Relaxed structures: Sr2Au6In

Hydrostatic pressure was applied to Sr2Au6In. The atoms and the lattice relaxed at each pressure.

Sr2Au6In (Fm-3m), unstable to distortion according to a learned potential, relaxed in r2SCAN-L (VASP):
{"group": "Fm-3m", "cell": {"a": 9.585}, "sites": [["Au", "24e", 0, 0, 0.285], ["In", "4a", 0, 0, 0], ["Sr", "8c", 0.25, 0.25, 0.25]]}

Sr2Au6In (Fm-3m), at 0.5 GPa, relaxed in r2SCAN (VASP):
{"group": "Fm-3m", "cell": {"a": 9.493}, "sites": [["Au", "24e", 0, 0, 0.2855], ["In", "4a", 0, 0, 0], ["Sr", "8c", 0.25, 0.25, 0.25]]}

Sr2Au6In (Fm-3m), at 0.5 GPa, relaxed in PBEsol (VASP):
{"group": "Fm-3m", "cell": {"a": 9.388}, "sites": [["Au", "24e", 0, 0, 0.2859], ["In", "4a", 0, 0, 0], ["Sr", "8c", 0.25, 0.25, 0.25]]}

Sr2Au6In (Fm-3m), at 0.5 GPa, relaxed in r2SCAN-L (VASP):
{"group": "Fm-3m", "cell": {"a": 9.561}, "sites": [["Au", "24e", 0, 0, 0.2849], ["In", "4a", 0, 0, 0], ["Sr", "8c", 0.25, 0.25, 0.25]]}

Sr2Au6In (Fm-3m), at 1 GPa, relaxed in r2SCAN (VASP):
{"group": "Fm-3m", "cell": {"a": 9.472}, "sites": [["Au", "24e", 0, 0, 0.2854], ["In", "4a", 0, 0, 0], ["Sr", "8c", 0.25, 0.25, 0.25]]}

Sr2Au6In (Fm-3m), at 1 GPa, relaxed in PBEsol (VASP):
{"group": "Fm-3m", "cell": {"a": 9.368}, "sites": [["Au", "24e", 0, 0, 0.2858], ["In", "4a", 0, 0, 0], ["Sr", "8c", 0.25, 0.25, 0.25]]}

Sr2Au6In (Fm-3m), at 1 GPa, relaxed in r2SCAN-L (VASP):
{"group": "Fm-3m", "cell": {"a": 9.538}, "sites": [["Au", "24e", 0, 0, 0.2848], ["In", "4a", 0, 0, 0], ["Sr", "8c", 0.25, 0.25, 0.25]]}

Sr2Au6In (Fm-3m), at 1.5 GPa, relaxed in r2SCAN (VASP):
{"group": "Fm-3m", "cell": {"a": 9.452}, "sites": [["Au", "24e", 0, 0, 0.2853], ["In", "4a", 0, 0, 0], ["Sr", "8c", 0.25, 0.25, 0.25]]}

Sr2Au6In (Fm-3m), at 1.5 GPa, relaxed in PBEsol (VASP):
{"group": "Fm-3m", "cell": {"a": 9.349}, "sites": [["Au", "24e", 0, 0, 0.2857], ["In", "4a", 0, 0, 0], ["Sr", "8c", 0.25, 0.25, 0.25]]}

Sr2Au6In (Fm-3m), at 1.5 GPa, relaxed in r2SCAN-L (VASP):
{"group": "Fm-3m", "cell": {"a": 9.516}, "sites": [["Au", "24e", 0, 0, 0.2847], ["In", "4a", 0, 0, 0], ["Sr", "8c", 0.25, 0.25, 0.25]]}

Sr2Au6In (Fm-3m), at 2 GPa, relaxed in r2SCAN (VASP):
{"group": "Fm-3m", "cell": {"a": 9.433}, "sites": [["Au", "24e", 0, 0, 0.2852], ["In", "4a", 0, 0, 0], ["Sr", "8c", 0.25, 0.25, 0.25]]}

Sr2Au6In (Fm-3m), at 2 GPa, relaxed in PBEsol (VASP):
{"group": "Fm-3m", "cell": {"a": 9.331}, "sites": [["Au", "24e", 0, 0, 0.2856], ["In", "4a", 0, 0, 0], ["Sr", "8c", 0.25, 0.25, 0.25]]}

Sr2Au6In (Fm-3m), at 2 GPa, relaxed in r2SCAN-L (VASP):
{"group": "Fm-3m", "cell": {"a": 9.495}, "sites": [["Au", "24e", 0, 0, 0.2846], ["In", "4a", 0, 0, 0], ["Sr", "8c", 0.25, 0.25, 0.25]]}
